Relaxed structures: Fe2Pd8Pt

In Fe2Pd8Pt, a fraction x of the Fe atoms was replaced by Cu. Every composition used one cell of 11 atoms with 2 of these sites, and the atoms and the lattice relaxed.

FeCuPd8Pt (Cm), spin-polarized, relaxed in PBEsol (VASP):
{"group": "Cm", "cell": {"a": 13.772, "b": 3.855, "c": 6.076, "beta": 105.81}, "sites": [["Cu", "2a", 0.2268, 0.5, 0.6394], ["Fe", "2a", 0.2736, 0, 0.3606], ["Pd", "2a", 0.0472, 0.5, 0.7291], ["Pd", "2a", 0.0972, 0, 0.4598], ["Pd", "2a", 0.143, 0.5, 0.1984], ["Pd", "2a", 0.1827, 0, 0.9159], ["Pd", "2a", 0.3173, 0.5, 0.0886], ["Pd", "2a", 0.3574, 0, 0.8008], ["Pd", "2a", 0.4024, 0.5, 0.5383], ["Pd", "2a", 0.453, 0, 0.2707], ["Pt", "2a", 0.4994, 0.5, 0.9984]]}

Cu2Pd8Pt (C2/m), relaxed in PBEsol (VASP):
{"group": "C2/m", "cell": {"a": 13.754, "b": 3.852, "c": 6.06, "beta": 105.71}, "sites": [["Cu", "4i", 0.2278, 0.5, 0.6353], ["Pd", "4i", 0.0482, 0.5, 0.7289], ["Pd", "4i", 0.0953, 0, 0.4583], ["Pd", "4i", 0.1407, 0.5, 0.1947], ["Pd", "4i", 0.1836, 0, 0.9126], ["Pt", "2a", 0, 0, 0]]}
